Relaxed structures: InB3P2Sb2

In InB3P2Sb2, one In atom in 4 was replaced by Mg, Cd or Sn. All runs used one cell of 32 atoms, in which the atoms and the lattice relaxed.

InB3P2Sb2 (R3m), relaxed in PBE:
{"group": "R3m", "cell": {"a": 3.711, "c": 37.176}, "sites": [["B", "3a", 0, 0, 0.2417], ["B", "3a", 0, 0, 0.4926], ["B", "3a", 0, 0, 0.7567], ["In", "3a", 0, 0, 0.0055], ["P", "3a", 0, 0, 0.44], ["P", "3a", 0, 0, 0.7042], ["Sb", "3a", 0, 0, 0.1802], ["Sb", "3a", 0, 0, 0.9291]]}

Mg substituting for In in InB3P2Sb2 (R3m), 1 in 4, relaxed in PBE:
{"group": "R3m", "cell": {"a": 7.348, "c": 37.431}, "sites": [["B", "3a", 0, 0, 0.2432], ["B", "3a", 0, 0, 0.5083], ["B", "3a", 0, 0, 0.7584], ["B", "9b", 0.0002, 0.5001, 0.759], ["B", "9b", 0.0027, 0.5014, 0.2434], ["B", "9b", 0.1669, 0.3338, 0.8409], ["In", "9b", 0.1708, 0.3417, 0.3271], ["Mg", "3a", 0, 0, 0.9978], ["P", "3a", 0, 0, 0.2954], ["P", "3a", 0, 0, 0.5601], ["P", "9b", 0.1669, 0.3339, 0.8929], ["P", "9b", 0.1766, 0.3533, 0.6283], ["Sb", "3a", 0, 0, 0.0713], ["Sb", "3a", 0, 0, 0.8194], ["Sb", "9b", 0.0008, 0.5004, 0.0708], ["Sb", "9b", 0.1674, 0.3349, 0.153]]}

Mg substituting for In in InB3P2Sb2 (R3m), 1 in 4, relaxed in r2SCAN:
{"group": "R3m", "cell": {"a": 7.32, "c": 37.219}, "sites": [["B", "3a", 0, 0, 0.2434], ["B", "3a", 0, 0, 0.5081], ["B", "3a", 0, 0, 0.7582], ["B", "9b", 0.0004, 0.5002, 0.7588], ["B", "9b", 0.0029, 0.5015, 0.2436], ["B", "9b", 0.1669, 0.3338, 0.8408], ["In", "9b", 0.1702, 0.3405, 0.3274], ["Mg", "3a", 0, 0, 0.9973], ["P", "3a", 0, 0, 0.2957], ["P", "3a", 0, 0, 0.56], ["P", "9b", 0.1669, 0.3339, 0.8929], ["P", "9b", 0.1752, 0.3505, 0.6287], ["Sb", "3a", 0, 0, 0.0708], ["Sb", "3a", 0, 0, 0.8193], ["Sb", "9b", 0.0008, 0.5004, 0.0706], ["Sb", "9b", 0.1674, 0.3347, 0.1528]]}

Cd substituting for In in InB3P2Sb2 (R3m), 1 in 4, relaxed in PBE:
{"group": "R3m", "cell": {"a": 7.369, "c": 37.389}, "sites": [["B", "3a", 0, 0, 0.2417], ["B", "3a", 0, 0, 0.492], ["B", "3a", 0, 0, 0.7569], ["B", "9b", 0.0001, 0.5, 0.2412], ["B", "9b", 0.0003, 0.5001, 0.4925], ["B", "9b", 0.1673, 0.3346, 0.09], ["Cd", "3a", 0, 0, 0.0013], ["In", "9b", 0.0048, 0.5024, 0.006], ["P", "3a", 0, 0, 0.4401], ["P", "3a", 0, 0, 0.7047], ["P", "9b", 0.0005, 0.5002, 0.4404], ["P", "9b", 0.0109, 0.5054, 0.705], ["Sb", "3a", 0, 0, 0.1806], ["Sb", "3a", 0, 0, 0.9286], ["Sb", "9b", 0.0012, 0.5006, 0.1804], ["Sb", "9b", 0.1669, 0.3339, 0.2626]]}

Cd substituting for In in InB3P2Sb2 (R3m), 1 in 4, relaxed in r2SCAN:
{"group": "R3m", "cell": {"a": 7.338, "c": 37.183}, "sites": [["B", "3a", 0, 0, 0.2419], ["B", "3a", 0, 0, 0.4921], ["B", "3a", 0, 0, 0.7567], ["B", "9b", 0.0003, 0.5001, 0.4926], ["B", "9b", 0.1667, 0.3334, 0.5747], ["B", "9b", 0.1674, 0.3347, 0.0898], ["Cd", "3a", 0, 0, 0.0015], ["In", "9b", 0.0041, 0.5021, 0.0058], ["P", "3a", 0, 0, 0.4401], ["P", "3a", 0, 0, 0.7044], ["P", "9b", 0.0004, 0.5002, 0.4404], ["P", "9b", 0.0094, 0.5047, 0.7046], ["Sb", "3a", 0, 0, 0.1807], ["Sb", "3a", 0, 0, 0.9289], ["Sb", "9b", 0.0011, 0.5006, 0.1805], ["Sb", "9b", 0.167, 0.3339, 0.2628]]}

Sn substituting for In in InB3P2Sb2 (R3m), 1 in 4, relaxed in PBE:
{"group": "R3m", "cell": {"a": 7.406, "c": 37.416}, "sites": [["B", "3a", 0, 0, 0.2431], ["B", "3a", 0, 0, 0.5076], ["B", "3a", 0, 0, 0.7587], ["B", "9b", 0.1667, 0.3334, 0.8408], ["B", "9b", 0.1675, 0.335, 0.0924], ["B", "9b", 0.1677, 0.3354, 0.5756], ["In", "9b", 0.0008, 0.5004, 0.9951], ["P", "3a", 0, 0, 0.2957], ["P", "3a", 0, 0, 0.5597], ["P", "9b", 0.0004, 0.5002, 0.5597], ["P", "9b", 0.0038, 0.5019, 0.2946], ["Sb", "3a", 0, 0, 0.0737], ["Sb", "3a", 0, 0, 0.82], ["Sb", "9b", 0.0001, 0.5001, 0.0714], ["Sb", "9b", 0.1669, 0.3338, 0.1534], ["Sn", "3a", 0, 0, 0.9925]]}

Sn substituting for In in InB3P2Sb2 (R3m), 1 in 4, relaxed in r2SCAN:
{"group": "R3m", "cell": {"a": 7.37, "c": 37.208}, "sites": [["B", "3a", 0, 0, 0.2415], ["B", "3a", 0, 0, 0.4925], ["B", "3a", 0, 0, 0.7567], ["B", "9b", 0.0017, 0.5009, 0.2411], ["B", "9b", 0.0026, 0.5013, 0.7575], ["B", "9b", 0.1667, 0.3334, 0.8261], ["In", "9b", 0.1671, 0.3341, 0.3381], ["P", "3a", 0, 0, 0.4403], ["P", "3a", 0, 0, 0.704], ["P", "9b", 0.167, 0.3339, 0.7736], ["P", "9b", 0.1682, 0.3364, 0.0383], ["Sb", "3a", 0, 0, 0.1802], ["Sb", "3a", 0, 0, 0.9265], ["Sb", "9b", 0.0004, 0.5002, 0.1801], ["Sb", "9b", 0.1667, 0.3334, 0.2622], ["Sn", "3a", 0, 0, 0.0073]]}
